Relaxed structures: TaWS4

In TaWS4, one Ta atom in 6 was replaced by Sc or Nb. All runs used one cell of 36 atoms, in which the atoms and the lattice relaxed.

TaWS4 (P-3m1), relaxed in r2SCAN+rVV10 (VASP):
{"group": "P-3m1", "cell": {"a": 3.251, "c": 24.755}, "sites": [["S", "2d", "1/3", "2/3", 0.0622], ["S", "2d", "1/3", "2/3", 0.1864], ["S", "2d", "1/3", "2/3", 0.5621], ["S", "2d", "1/3", "2/3", 0.6895], ["Ta", "2d", "1/3", "2/3", 0.3743], ["W", "2d", "1/3", "2/3", 0.8757]]}

Sc substituting for Ta in TaWS4 (P-3m1), 1 in 6, relaxed in PBE+D3(BJ) (VASP):
{"group": "P31m", "cell": {"a": 5.622, "c": 24.055}, "sites": [["S", "1a", 0, 0, 0.0603], ["S", "1a", 0, 0, 0.1885], ["S", "1a", 0, 0, 0.5595], ["S", "1a", 0, 0, 0.6913], ["S", "2b", "1/3", "2/3", 0.0603], ["S", "2b", "1/3", "2/3", 0.1884], ["S", "2b", "1/3", "2/3", 0.5596], ["S", "2b", "1/3", "2/3", 0.6913], ["S", "3c", 0, 0.3333, 0.8114], ["S", "3c", 0, 0.3333, 0.9396], ["S", "3c", 0, 0.3459, 0.3083], ["S", "3c", 0, 0.3463, 0.441], ["Sc", "1a", 0, 0, 0.3749], ["Ta", "2b", "1/3", "2/3", 0.3749], ["Ta", "3c", 0, 0.3333, 0.6253], ["W", "1a", 0, 0, 0.8755], ["W", "2b", "1/3", "2/3", 0.8755], ["W", "3c", 0, 0.3334, 0.1243]]}

Nb substituting for Ta in TaWS4 (P-3m1), 1 in 6, relaxed in PBE+D3(BJ) (VASP):
{"group": "P31m", "cell": {"a": 5.59, "c": 24.066}, "sites": [["Nb", "1a", 0, 0, 0.3745], ["S", "1a", 0, 0, 0.0603], ["S", "1a", 0, 0, 0.1889], ["S", "1a", 0, 0, 0.5593], ["S", "1a", 0, 0, 0.6915], ["S", "2b", "1/3", "2/3", 0.0603], ["S", "2b", "1/3", "2/3", 0.1889], ["S", "2b", "1/3", "2/3", 0.5593], ["S", "2b", "1/3", "2/3", 0.6915], ["S", "3c", 0, 0.3333, 0.8113], ["S", "3c", 0, 0.3333, 0.9399], ["S", "3c", 0, 0.3337, 0.4405], ["S", "3c", 0, 0.3339, 0.3084], ["Ta", "2b", "1/3", "2/3", 0.3746], ["Ta", "3c", 0, 0.3333, 0.6253], ["W", "1a", 0, 0, 0.8756], ["W", "2b", "1/3", "2/3", 0.8756], ["W", "3c", 0, "1/3", 0.1245]]}

Nb substituting for Ta in TaWS4 (P-3m1), 1 in 6, relaxed in r2SCAN+rVV10 (VASP):
{"group": "P31m", "cell": {"a": 5.631, "c": 24.737}, "sites": [["Nb", "1a", 0, 0, 0.3742], ["S", "1a", 0, 0, 0.0623], ["S", "1a", 0, 0, 0.1865], ["S", "1a", 0, 0, 0.5619], ["S", "1a", 0, 0, 0.6894], ["S", "2b", "1/3", "2/3", 0.0623], ["S", "2b", "1/3", "2/3", 0.1865], ["S", "2b", "1/3", "2/3", 0.5619], ["S", "2b", "1/3", "2/3", 0.6894], ["S", "3c", 0, "1/3", 0.8136], ["S", "3c", 0, "1/3", 0.9378], ["S", "3c", 0, 0.3343, 0.438], ["S", "3c", 0, 0.3344, 0.3104], ["Ta", "2b", "1/3", "2/3", 0.3743], ["Ta", "3c", 0, 0.3333, 0.6256], ["W", "1a", 0, 0, 0.8757], ["W", "2b", "1/3", "2/3", 0.8757], ["W", "3c", 0, 0.3333, 0.1244]]}
